Relaxed structures: Pd2Ge

In Pd2Ge, a fraction x of the Pd atoms was replaced by Pt. Every composition used one cell of 9 atoms with 6 of these sites, and the atoms and the lattice relaxed.

Pd5PtGe3 (Amm2), relaxed in LDA (VASP):
{"group": "Amm2", "cell": {"a": 3.406, "b": 11.478, "c": 6.665}, "sites": [["Ge", "2b", 0.5, 0, 0.9993], ["Ge", "4d", 0, 0.1647, 0.5011], ["Pd", "2a", 0, 0, 0.2681], ["Pd", "4d", 0, 0.1372, 0.8661], ["Pd", "4e", 0.5, 0.1951, 0.1933], ["Pt", "2b", 0.5, 0, 0.6114]]}

Pd2Pt4Ge3 (Amm2), relaxed in LDA (VASP):
{"group": "Amm2", "cell": {"a": 3.407, "b": 11.569, "c": 6.73}, "sites": [["Ge", "2b", 0.5, 0, 0.002], ["Ge", "4d", 0, 0.1681, 0.5015], ["Pd", "4d", 0, 0.1382, 0.8601], ["Pt", "2a", 0, 0, 0.2817], ["Pt", "2b", 0.5, 0, 0.6208], ["Pt", "4e", 0.5, 0.1934, 0.1862]]}

PdPt5Ge3 (Amm2), relaxed in LDA (VASP) (doubtful):
{"group": "Amm2", "cell": {"a": 3.428, "b": 11.702, "c": 6.672}, "sites": [["Ge", "2b", 0.5, 0, 0.0024], ["Ge", "4d", 0, 0.1645, 0.5019], ["Pd", "2a", 0, 0, 0.7229], ["Pt", "2b", 0.5, 0, 0.3817], ["Pt", "4d", 0, 0.1426, 0.1397], ["Pt", "4e", 0.5, 0.1874, 0.8048]]}
